Zn3Sn2SiP6 (C2)

Zn3Sn2SiP6 was built from ZnGeP2 (P-4m2) by replacing 33.3% of the Ge by Si in an ordered pattern, then replacing Ge by Sn.

How was it computed?
r2SCAN: meta-GGA DFT (our DFT code), gave the structure
HSE06: hybrid DFT (VASP), relaxed for itself
PBEsol: plane-wave DFT (our DFT code), relaxed for itself

Computing times, on virtual CPUs of a shared AMD EPYC server
Method | k-points | One run
r2SCAN (our DFT code) | 7×7×5 | 3.1 min on 1 CPU
PBEsol (our DFT code) | 7×7×5 | 2.9 min on 1 CPU
r2SCAN+rVV10 (our DFT code) | 7×7×5 | 1.8 min on 1 CPU
r2SCANh (VASP) | 3×3×2 | not given
HSE06 (VASP) | 3×3×2 | not given
One run is the wall time to compute the 12-atom cell from scratch, at fixed geometry with those k-points, plus any analysis of its bands, orbitals and charges, which differs between methods. Semilocal runs correct the energies, forces and stresses of r2SCANh (VASP) and HSE06 (VASP) for a coarse k-mesh, and a single run's time leaves them out.

The formation energy's elemental references include orthorhombic P. The HSE06 k-mesh is coarse, which can put its gap about 0.05 eV off.

Where are the atoms?
The crystal is monoclinic (C2). Its primitive cell in extended XYZ format, in Å:
12
Lattice="3.9118 -3.9118 0 -3.91 0.0018 -5.5528 3.9151 3.9151 -5.5576" pbc="T T T"
P 0.186 -1.972 -4.194
P 3.743 -1.963 -4.206
P 3.896 1.982 -4.305
P 5.88 0.175 -6.906
P 1.975 -0.184 -1.36
P 1.936 0.021 -6.807
Zn 0.026 0.026 -0.04
Zn -0.023 -0.024 -5.514
Zn 3.915 0.002 -5.556
Si 1.961 -1.958 -2.777
Sn 1.91 1.913 -2.767
Sn 2.004 2.008 -8.345

What does the calculation predict?
Property | r2SCAN | HSE06 | PBEsol
Band gap (eV) | 0.97 | 1.46 | 0.60
Formation energy (eV/atom) | −0.301 | −0.276 | −0.219
Volume per atom (Å³) | 21.25 | 21.37 | 20.98
Harmonic-mean electron mass (m_e) | 0.192 | 0.195 | n/a
Harmonic-mean hole mass (m_e) | 0.24 | 0.25 | n/a

In r2SCAN the gap is indirect; the valence edge is mainly P p.

What is known of its stability?
At 0 K, r2SCAN finds no imaginary vibration at the zone centre.